Relaxed structures: MgCdZn3O5

Biaxial strain was applied to MgCdZn3O5 in the (10-10) plane. Positive strain is tensile. Indices refer to the conventional cell of the ordered crystal (R3m). The atoms and the rest of the lattice relaxed, so that the only stress is the imposed one.

MgCdZn3O5 (R3m), -3% biaxial strain in the (10-10) plane, relaxed in PBE (VASP):
{"group": "Cm", "cell": {"a": 5.951, "b": 3.225, "c": 13.587, "beta": 100.46}, "sites": [["Cd", "2a", 0.3942, 0, 0.2028], ["Mg", "2a", 0.4916, 0.5, 0.9847], ["O", "2a", 0.0425, 0, 0.13], ["O", "2a", 0.1491, 0.5, 0.9433], ["O", "2a", 0.2537, 0, 0.7511], ["O", "2a", 0.3571, 0.5, 0.5595], ["O", "2a", 0.4613, 0, 0.3679], ["Zn", "2a", 0.0969, 0.5, 0.7959], ["Zn", "2a", 0.1996, 0, 0.6033], ["Zn", "2a", 0.304, 0.5, 0.4116]]}

MgCdZn3O5 (R3m), -1.5% biaxial strain in the (10-10) plane, relaxed in PBE (VASP):
{"group": "Cm", "cell": {"a": 5.853, "b": 3.275, "c": 13.749, "beta": 99.2}, "sites": [["Cd", "2a", 0.3976, 0, 0.2034], ["Mg", "2a", 0.4937, 0.5, 0.9856], ["O", "2a", 0.0425, 0, 0.1295], ["O", "2a", 0.1484, 0.5, 0.9427], ["O", "2a", 0.252, 0, 0.7503], ["O", "2a", 0.3547, 0.5, 0.5586], ["O", "2a", 0.4578, 0, 0.3668], ["Zn", "2a", 0.0985, 0.5, 0.7968], ["Zn", "2a", 0.2008, 0, 0.6042], ["Zn", "2a", 0.3039, 0.5, 0.4122]]}

MgCdZn3O5 (R3m), +1.5% biaxial strain in the (10-10) plane, relaxed in PBE (VASP):
{"group": "Cm", "cell": {"a": 5.667, "b": 3.375, "c": 14.077, "beta": 96.55}, "sites": [["Cd", "2a", 0.0954, 0.5, 0.7957], ["Mg", "2a", 0.0038, 0, 0.013], ["O", "2a", 0.046, 0.5, 0.6349], ["O", "2a", 0.1491, 0, 0.443], ["O", "2a", 0.2522, 0.5, 0.251], ["O", "2a", 0.3543, 0, 0.0585], ["O", "2a", 0.4565, 0.5, 0.8713], ["Zn", "2a", 0.1946, 0, 0.5866], ["Zn", "2a", 0.2976, 0.5, 0.3945], ["Zn", "2a", 0.4005, 0, 0.2017]]}

MgCdZn3O5 (R3m), +3% biaxial strain in the (10-10) plane, relaxed in PBE (VASP):
{"group": "Cm", "cell": {"a": 5.576, "b": 3.425, "c": 14.239, "beta": 95.06}, "sites": [["Cd", "2a", 0.0925, 0.5, 0.7956], ["Mg", "2a", 0.0037, 0, 0.0125], ["O", "2a", 0.0467, 0.5, 0.6356], ["O", "2a", 0.1501, 0, 0.4435], ["O", "2a", 0.2539, 0.5, 0.2514], ["O", "2a", 0.3564, 0, 0.0589], ["O", "2a", 0.456, 0.5, 0.8716], ["Zn", "2a", 0.1935, 0, 0.5861], ["Zn", "2a", 0.2966, 0.5, 0.3938], ["Zn", "2a", 0.4004, 0, 0.2011]]}

MgCdZn3O5 (R3m), +3% biaxial strain in the (10-10) plane, other dimensions held, relaxed in PBE (VASP):
{"group": "Cm", "cell": {"a": 5.759, "b": 3.425, "c": 14.323, "beta": 97.7}, "sites": [["Cd", "2a", 0.4068, 0, 0.2034], ["Mg", "2a", 0.4991, 0.5, 0.9873], ["O", "2a", 0.0434, 0, 0.1294], ["O", "2a", 0.1475, 0.5, 0.9416], ["O", "2a", 0.2479, 0, 0.7491], ["O", "2a", 0.3493, 0.5, 0.557], ["O", "2a", 0.4507, 0, 0.3649], ["Zn", "2a", 0.1005, 0.5, 0.7984], ["Zn", "2a", 0.2017, 0, 0.6056], ["Zn", "2a", 0.3031, 0.5, 0.4133]]}
